Relaxed structures: PbSe

Biaxial strain was applied to PbSe in the (110) plane. Positive strain is tensile. The atoms and the rest of the lattice relaxed, so that the only stress is the imposed one.

PbSe (Fm-3m), -1% biaxial strain in the (110) plane, relaxed in r2SCAN+rVV10 (our DFT code):
{"group": "Immm", "cell": {"a": 4.298, "b": 4.375, "c": 6.079}, "sites": [["Pb", "2d", 0, 0.5, 0], ["Se", "2b", 0, 0.5, 0.5]]}

PbSe (Fm-3m), -1% biaxial strain in the (110) plane, relaxed in rVV10 (our DFT code):
{"group": "Immm", "cell": {"a": 4.37, "b": 4.448, "c": 6.18}, "sites": [["Pb", "2d", 0, 0.5, 0], ["Se", "2b", 0, 0.5, 0.5]]}

PbSe (Fm-3m), -1% biaxial strain in the (110) plane, relaxed in rev-vdW-DF2 (VASP):
{"group": "Immm", "cell": {"a": 4.318, "b": 4.395, "c": 6.107}, "sites": [["Pb", "2a", 0, 0, 0], ["Se", "2c", 0, 0, 0.5]]}

PbSe (Fm-3m), -1% biaxial strain in the (110) plane, relaxed in vdW-DF-cx (SIESTA):
{"group": "Immm", "cell": {"a": 4.322, "b": 4.398, "c": 6.112}, "sites": [["Pb", "2a", 0, 0, 0], ["Se", "2c", 0, 0, 0.5]]}

PbSe (Fm-3m), -0.5% biaxial strain in the (110) plane, relaxed in r2SCAN+rVV10 (our DFT code):
{"group": "Immm", "cell": {"a": 4.32, "b": 4.358, "c": 6.11}, "sites": [["Pb", "2a", 0, 0, 0], ["Se", "2c", 0, 0, 0.5]]}

PbSe (Fm-3m), -0.5% biaxial strain in the (110) plane, relaxed in rVV10 (our DFT code):
{"group": "Immm", "cell": {"a": 4.392, "b": 4.431, "c": 6.211}, "sites": [["Pb", "2d", 0, 0.5, 0], ["Se", "2b", 0, 0.5, 0.5]]}

PbSe (Fm-3m), -0.5% biaxial strain in the (110) plane, relaxed in rev-vdW-DF2 (VASP):
{"group": "Immm", "cell": {"a": 4.34, "b": 4.378, "c": 6.138}, "sites": [["Pb", "2d", 0, 0.5, 0], ["Se", "2b", 0, 0.5, 0.5]]}

PbSe (Fm-3m), -0.5% biaxial strain in the (110) plane, relaxed in vdW-DF-cx (SIESTA):
{"group": "Immm", "cell": {"a": 4.344, "b": 4.382, "c": 6.143}, "sites": [["Pb", "2a", 0, 0, 0], ["Se", "2c", 0, 0, 0.5]]}

PbSe (Fm-3m), +0.5% biaxial strain in the (110) plane, relaxed in r2SCAN+rVV10 (our DFT code):
{"group": "Immm", "cell": {"a": 4.326, "b": 4.363, "c": 6.171}, "sites": [["Pb", "2b", 0, 0.5, 0.5], ["Se", "2d", 0, 0.5, 0]]}

PbSe (Fm-3m), +0.5% biaxial strain in the (110) plane, relaxed in rVV10 (our DFT code):
{"group": "Immm", "cell": {"a": 4.397, "b": 4.436, "c": 6.273}, "sites": [["Pb", "2b", 0, 0.5, 0.5], ["Se", "2d", 0, 0.5, 0]]}

PbSe (Fm-3m), +0.5% biaxial strain in the (110) plane, relaxed in rev-vdW-DF2 (VASP):
{"group": "Immm", "cell": {"a": 4.346, "b": 4.384, "c": 6.199}, "sites": [["Pb", "2b", 0, 0.5, 0.5], ["Se", "2d", 0, 0.5, 0]]}

PbSe (Fm-3m), +0.5% biaxial strain in the (110) plane, relaxed in vdW-DF-cx (SIESTA):
{"group": "Immm", "cell": {"a": 4.35, "b": 4.388, "c": 6.205}, "sites": [["Pb", "2b", 0, 0.5, 0.5], ["Se", "2d", 0, 0.5, 0]]}

PbSe (Fm-3m), +1% biaxial strain in the (110) plane, relaxed in r2SCAN+rVV10 (our DFT code):
{"group": "Immm", "cell": {"a": 4.31, "b": 4.385, "c": 6.202}, "sites": [["Pb", "2b", 0, 0.5, 0.5], ["Se", "2d", 0, 0.5, 0]]}

PbSe (Fm-3m), +1% biaxial strain in the (110) plane, relaxed in rVV10 (our DFT code):
{"group": "Immm", "cell": {"a": 4.381, "b": 4.458, "c": 6.305}, "sites": [["Pb", "2b", 0, 0.5, 0.5], ["Se", "2d", 0, 0.5, 0]]}

PbSe (Fm-3m), +1% biaxial strain in the (110) plane, relaxed in rev-vdW-DF2 (VASP):
{"group": "Immm", "cell": {"a": 4.33, "b": 4.405, "c": 6.23}, "sites": [["Pb", "2b", 0, 0.5, 0.5], ["Se", "2d", 0, 0.5, 0]]}

PbSe (Fm-3m), +1% biaxial strain in the (110) plane, relaxed in vdW-DF-cx (SIESTA):
{"group": "Immm", "cell": {"a": 4.334, "b": 4.409, "c": 6.236}, "sites": [["Pb", "2b", 0, 0.5, 0.5], ["Se", "2d", 0, 0.5, 0]]}

PbSe (Fm-3m), +1% biaxial strain in the (110) plane, other dimensions held, relaxed in r2SCAN+rVV10 (our DFT code):
{"group": "Immm", "cell": {"a": 4.342, "b": 4.385, "c": 6.202}, "sites": [["Pb", "2b", 0, 0.5, 0.5], ["Se", "2d", 0, 0.5, 0]]}

PbSe (Fm-3m), +1% biaxial strain in the (110) plane, other dimensions held, relaxed in rVV10 (our DFT code):
{"group": "Immm", "cell": {"a": 4.414, "b": 4.458, "c": 6.305}, "sites": [["Pb", "2b", 0, 0.5, 0.5], ["Se", "2d", 0, 0.5, 0]]}

PbSe (Fm-3m), +1% biaxial strain in the (110) plane, other dimensions held, relaxed in rev-vdW-DF2 (VASP):
{"group": "Immm", "cell": {"a": 4.362, "b": 4.405, "c": 6.23}, "sites": [["Pb", "2b", 0, 0.5, 0.5], ["Se", "2d", 0, 0.5, 0]]}

PbSe (Fm-3m), +1% biaxial strain in the (110) plane, other dimensions held, relaxed in vdW-DF-cx (SIESTA):
{"group": "Immm", "cell": {"a": 4.366, "b": 4.409, "c": 6.236}, "sites": [["Pb", "2a", 0, 0, 0], ["Se", "2c", 0, 0, 0.5]]}
